Relaxed structures: RbKMg2F6

One point defect at a time was put into RbKMg2F6: F vacancy (site 1 of 3); K-on-Mg antisite. The perfect cell has 30 atoms. Its lattice was held, and the atoms relaxed.

A neutral F vacancy (site 1 of 3) in RbKMg2F6 (P4/mmm), 30-atom cell, spin-polarized, relaxed in PBEsol (GPAW):
{"group": "Cmmm", "cell": {"a": 5.696, "b": 17.089, "c": 8.055}, "sites": [["F", "2c", 0, 0.5, 0.5], ["F", "4i", 0, 0.1671, 0], ["F", "4j", 0, 0.1667, 0.5], ["F", "8m", 0.25, 0.25, 0.2451], ["F", "16r", 0.25, 0.4166, 0.2447], ["K", "2a", 0, 0, 0], ["K", "4i", 0, 0.3308, 0], ["Mg", "4l", 0, 0.5, 0.2478], ["Mg", "8n", 0, 0.1666, 0.2472], ["Rb", "2d", 0, 0, 0.5], ["Rb", "4j", 0, 0.3332, 0.5]]}

A neutral K-on-Mg antisite in RbKMg2F6 (P4/mmm), 30-atom cell, spin-polarized, relaxed in PBEsol (GPAW):
{"group": "Cmm2", "cell": {"a": 5.696, "b": 17.089, "c": 8.055}, "sites": [["F", "2b", 0, 0.5, 0.5364], ["F", "2b", 0, 0.5, 0.9847], ["F", "4c", 0.25, 0.25, 0.2532], ["F", "4c", 0.25, 0.25, 0.7469], ["F", "4e", 0, 0.1685, 0.5022], ["F", "4e", 0, 0.1792, 0.9952], ["F", "8f", 0.2199, 0.0953, 0.2321], ["F", "8f", 0.2448, 0.085, 0.7604], ["K", "2a", 0, 0, 0.0016], ["K", "2b", 0, 0.5, 0.2613], ["K", "4e", 0, 0.3368, 0.9953], ["Mg", "2b", 0, 0.5, 0.7607], ["Mg", "4e", 0, 0.1683, 0.7516], ["Mg", "4e", 0, 0.1767, 0.2463], ["Rb", "2a", 0, 0, 0.4981], ["Rb", "4e", 0, 0.3368, 0.5028]]}
